Fe2WMoS8 (Imm2)

This crystal was modelled from V2WMoS8 (Imm2; itself made from MoS2 by substitution) by replacing V by Fe.

rev-vdW-DF2: plane-wave DFT (VASP), gave the structure
HSE06+D3(BJ): hybrid DFT (VASP), at the rev-vdW-DF2 geometry
OFR2: meta-GGA DFT (VASP), at the rev-vdW-DF2 geometry

Computing times, on virtual CPUs of a shared Intel Xeon server
Method | k-points | One run
rev-vdW-DF2 (VASP) | 10×10×10 | not given
OFR2 (VASP) | 10×10×10 | not given
r2SCAN+D3(BJ) (VASP) | 10×10×10 | not given
HSE06+D3(BJ) (VASP) | 5×5×5 | not given
PBEsol+DMFT (w2dynamics) | 12×12×12 | 21 min on 16 CPUs
One run is the wall time to compute the 12-atom cell from scratch, at fixed geometry with those k-points, plus any analysis of its bands, orbitals and charges, which differs between methods. DMFT's k-points and times are for primitive cells, which can have fewer atoms, and one run covers its bands and all the iterations of its loop.

The formation energy's elemental references include the S8 molecule. OFR2 is an orbital-free form of r2SCAN, made for metals, which takes the density's Laplacian in place of the kinetic energy density. The density of states is a broadened average over interpolated bands, and can be 20% or more from the value at the Fermi level itself. The spins were started parallel, and another order may lie lower.

The crystal is orthorhombic (Imm2). Its primitive cell in extended XYZ format, in Å:
12
Lattice="-3.1529 0 0 0 0 -5.4632 1.5764 -11.9216 -2.7316" pbc="T T T"
S -1.576 -7.313 -4.552
S 0 -10.342 -3.642
S -1.576 -4.607 -4.554
S -1.576 -1.579 -0.91
S 0 -7.314 -1.822
S -1.576 -10.343 -6.374
S 0 -4.608 -1.82
S 0 -1.578 -3.642
Fe 0 -5.96 -3.642
Fe -1.576 -5.961 -6.373
Mo 0 0 -1.816
W -1.576 0 -4.558

Formation energy (eV/atom): rev-vdW-DF2 gives −0.715
Spin moment per atom (μB): rev-vdW-DF2 gives 0.21, HSE06+D3(BJ) gives 0.33, OFR2 gives 0.24
Volume per atom (Å³): rev-vdW-DF2 gives 17.11
Density of states within 0.4 eV of E_F (states/eV per atom): rev-vdW-DF2 gives 0.33, OFR2 gives 0.27

It has no band gap in rev-vdW-DF2, and the states at the Fermi level are mainly Fe d. Local-orbital LDA in the program SIESTA disagrees on the formation energy, giving −0.939 eV/atom. Dynamical mean-field theory (PBEsol+DMFT in w2dynamics; U = 6.6 eV and J = 0.82 eV on Fe d; U = 3.2 eV and J = 0.53 eV on Mo d; a static U of 3 eV on S p) describes the paramagnet at 600 K. Such results depend on U and J, and some true Mott insulators stay metals. The paramagnet is a metal whose quasiparticles are damped, so its mass enhancement is rough. It has a mass enhancement of 2.1 and unscreened d moments of up to 0.9 μB.